Mn2OsSi (F-43m)

Mn2OsSi was modelled from Mn2RuSi (F-43m) by replacing Ru by Os.

Our DFT code relaxed the cell in r2SCAN, with our DFT code's soft PAW datasets, plane waves to 500 eV, Gaussian smearing of 0.1 eV. A copy was also relaxed with the hybrid HSE06 (our DFT code), PBEsol (our DFT code) and the machine-learned potential PET-OMat-S.

Computing times, on virtual CPUs of a shared Intel Xeon server
Method | k-points | One run
r2SCAN (our DFT code) | 12×12×12 | 1.7 min on 1 CPU
r2SCAN (VASP) | 12×12×12 | not given
PBEsol (our DFT code) | 12×12×12 | 56 s on 1 CPU
OFR2 (VASP) | 12×12×12 | not given
r2SCAN (our DFT code, second run) | 12×12×12 | 51 s on 1 CPU
HSE06 (our DFT code) | 10×10×10 | 72 s on 8 CPUs
HISS (our DFT code) | 10×10×10 | 84 s on 8 CPUs
PET-OMat-S | n/a | under 1 s on 1 CPU
PBEsol+DMFT (w2dynamics) | 18×18×18 | not given
One run is the wall time to compute the 4-atom cell from scratch, at fixed geometry with those k-points, plus any analysis of its bands, orbitals and charges, which differs between methods. DMFT's k-points and times are for primitive cells, which can have fewer atoms, and one run covers its bands and all the iterations of its loop.

r2SCAN tends to overstate a metal's moments. The formation energy's elemental references include antiferromagnetic fcc Mn. HSE06 tends to make a metal's bands too wide and its moments too large, so a GGA is often nearer to measurement. The density of states is a broadened average over interpolated bands, and can be 20% or more from the value at the Fermi level itself. Bulk Mn2OsSi was computed with parallel spins. At its relaxed geometry under PBEsol, one antiparallel start ends about 25 meV per magnetic atom lower, so the moment, gap and stability given are not the ground state's. That test may not hold for r2SCAN, which finds much larger moments. A review of the runs doubts the volume per atom, spin moment per atom, formation energy and density of states from r2SCAN (our DFT code), as the run may have ended in a false, metastable or unconverged electronic or spin state.

Property | r2SCAN | HSE06 | PBEsol | PET-OMat-S
Formation energy (eV/atom) | −0.199 | −0.133 | −0.328 | −0.334
Spin moment per atom (μB) | 1.88 | 2.00 | 0.51 | n/a
Volume per atom (Å³) | 13.36 | 13.75 | 11.81 | 12.21
Bulk modulus (GPa) | n/a | 189 | 274 | 250
Density of states at E_F (states/eV per atom) | 0.59 | 0.15 | 0.34 | n/a
Shear modulus (GPa) | n/a | 63 | 137 | 130

It has no band gap in r2SCAN, and the states at the Fermi level are mainly Mn d. It has none in HSE06 or HISS either. Dynamical mean-field theory (PBEsol+DMFT in w2dynamics; U = 6 eV and J = 0.76 eV on Mn d) describes the paramagnet at 600 K. Such results depend on U and J. The paramagnet is a bad metal, in which d electrons of Mn scatter too strongly to form quasiparticles, so it has no mass enhancement. It has unscreened d moments of up to 2.9 μB.

At 0 K, r2SCAN finds no imaginary vibration at the zone centre.

The crystal is cubic (F-43m). Its primitive cell in fractional coordinates:
a, b, c = 4.228, 4.228, 4.228 Å; α, β, γ = 60°, 60°, 60°
Si 0.25 0.25 0.25
Mn 0 0 0
Mn 0.75 0.75 0.75
Os 0.5 0.5 0.5